Ti4InSbN2 (P-6m2)

The starting structure is a calculated one from the Open Quantum Materials Database.

Our DFT code relaxed the cell in r2SCAN, with our DFT code's soft PAW datasets, plane waves to 500 eV, Gaussian smearing of 0.1 eV. That geometry also served for the hybrid HSE06 (our DFT code). A copy was also relaxed with PBEsol (our DFT code) and the machine-learned potential MACE-MPA-0.

Computing times, on virtual CPUs of a shared AMD EPYC server
Method | k-points | One run
r2SCAN (our DFT code) | 14×14×3 | 57 s on 1 CPU
r2SCAN (VASP) | 14×14×3 | not given
PBEsol (our DFT code) | 14×14×3 | 32 s on 1 CPU
r2SCAN+D3(BJ)-ATM (our DFT code) | 14×14×3 | 40 s on 1 CPU
SCAN+rVV10 (VASP) | 14×14×3 | not given
HSE06 (our DFT code) | 13×13×3 | 42 s on 8 CPUs
MACE-MPA-0 | n/a | under 1 s on 1 CPU
One run is the wall time to compute the 8-atom cell from scratch, at fixed geometry with those k-points, plus any analysis of its bands, orbitals and charges, which differs between methods.

HSE06 tends to make a metal's bands too wide and its moments too large, so a GGA is often nearer to measurement. The density of states is a broadened average over interpolated bands, and can be 20% or more from the value at the Fermi level itself.

The crystal is hexagonal (P-6m2). Its primitive cell in fractional coordinates:
a, b, c = 3.185, 3.185, 13.225 Å; α, β, γ = 90°, 90°, 120°
N 0.6667 0.3333 0.2567
N 0.6667 0.3333 0.7433
Ti 0 0 0.3364
Ti 0 0 0.6636
Ti 0.3333 0.6667 0.1803
Ti 0.3333 0.6667 0.8197
In 0 0 0
Sb 0.3333 0.6667 0.5

Property | r2SCAN | HSE06 | PBEsol | MACE-MPA-0
Formation energy (eV/atom) | −1.163 | n/a | −1.189 | −1.106
Volume per atom (Å³) | 14.52 | n/a | 14.18 | 14.51
Bulk modulus (GPa) | n/a | n/a | 150 | 153
Density of states at E_F (states/eV per atom) | 0.65 | 0.48 | 0.68 | n/a
Shear modulus (GPa) | n/a | n/a | 69 | 80
Debye temperature from elasticity (K) | n/a | n/a | 442 | 477
Highest phonon at Γ (cm⁻¹) | n/a | n/a | 590 | 489

It has no band gap in r2SCAN, and the states at the Fermi level are mainly Ti d. It has none in HSE06 either.

At 0 K, PBEsol finds no imaginary vibration at the zone centre.